Crystal record: LiAuRe2O8 (I-4)

LiAuRe2O8 was modelled from AgAuRe2O8 (I-4; itself made from AgReO4 by substitution) by replacing Ag by Li.

Method
The geometry is from PBEsol (420 eV cutoff) under symmetry constraints. Values from the machine-learned potential MACE-MPA-0+D3(BJ) and r2SCAN follow a separate relaxation.

Computing times, on virtual CPUs of a shared Intel Xeon (Granite Rapids) server
Method | k-points | One run
PBEsol | 6×6×6 | 1.8 min on 1 CPU
r2SCAN | 6×6×6 | 98 s on 1 CPU
MACE-MPA-0+D3(BJ) | n/a | under 1 s on 1 CPU
One run is the wall time to compute the 12-atom cell from scratch, at fixed geometry with those k-points, plus any analysis of its bands, orbitals and charges, which differs between methods.

A machine-learned potential finds that this structure, once disturbed, distorts and gains at least 69 meV per atom. Spin-orbit coupling is left out of the properties listed below, though the crystal holds Re.

Structure
The crystal is tetragonal (I-4). Its primitive cell in extended XYZ format, in Å:
12
Lattice="-2.7013 2.7013 5.406 2.7013 -2.7013 5.406 2.7013 2.7013 -5.406" pbc="T T T"
O 1.999 1.449 4.413
O 1.435 0.646 7.099
O 1.266 2.056 1.693
O 0.702 1.252 -0.994
O -0.646 1.435 3.713
O 4.15 0.702 0.994
O -1.449 1.999 6.4
O 3.347 1.266 -1.693
Li 0 0 5.406
Re 0 0 0
Re 0 2.701 2.703
Au 2.701 0 2.703

Stability
At 0 K, MACE-MPA-0+D3(BJ) finds it unstable, with imaginary vibration at the zone centre (down to 261i cm⁻¹).

Properties
Method | Band gap (eV) | Formation energy (eV/atom) | Volume per atom (Å³) | Harmonic-mean electron mass (m_e)
PBEsol | 1.19 | −1.397 | 13.15 | 0.720
MACE-MPA-0+D3(BJ) | n/a | −1.538 | 14.64 | n/a
r2SCAN | 1.60 | −1.511 | 13.42 | 0.848

In PBEsol the gap is direct; the valence edge is mainly Au d and O p; the conduction edge is mainly Re d and Au s.